Relaxed structures: GaAl3N4

One point defect at a time was put into strained GaAl3N4: Al vacancy (site 1 of 2); Ga-on-Al antisite (site 1 of 2). The perfect cell has 32 atoms. Its lattice was held, and the atoms relaxed.

GaAl3N4 (P-42m), under -3% of biaxial strain in the (001) plane, relaxed in PBEsol (VASP):
{"group": "P-42m", "cell": {"a": 4.275, "c": 4.543}, "sites": [["Al", "1d", 0.5, 0.5, 0], ["Al", "2f", 0, 0.5, 0.5], ["Ga", "1a", 0, 0, 0], ["N", "4n", 0.2555, 0.2555, 0.7452]]}

A neutral Al vacancy (site 1 of 2) in GaAl3N4 (P-42m), under -3% of biaxial strain in the (001) plane, 32-atom cell, spin-polarized, relaxed in PBEsol (VASP):
{"group": "I-42m", "cell": {"a": 8.549, "c": 9.086}, "sites": [["Al", "2b", 0, 0, 0.5], ["Al", "4c", 0, 0.5, 0], ["Al", "16j", 0.0038, 0.2512, 0.2526], ["Ga", "8i", 0.2456, 0.2456, 0.003], ["N", "8i", 0.124, 0.124, 0.3753], ["N", "8i", 0.1326, 0.1326, 0.8593], ["N", "16j", 0.1215, 0.3779, 0.1271]]}

A neutral Ga-on-Al antisite (site 1 of 2) in GaAl3N4 (P-42m), under -3% of biaxial strain in the (001) plane, 32-atom cell, relaxed in PBEsol (VASP):
{"group": "I-42m", "cell": {"a": 8.549, "c": 9.086}, "sites": [["Al", "2b", 0, 0, 0.5], ["Al", "4c", 0, 0.5, 0], ["Al", "16j", 0.0002, 0.2507, 0.2506], ["Ga", "2a", 0, 0, 0], ["Ga", "8i", 0.2492, 0.2492, 0.5001], ["N", "8i", 0.1218, 0.1218, 0.3723], ["N", "8i", 0.1256, 0.1256, 0.8699], ["N", "16j", 0.122, 0.3777, 0.1271]]}
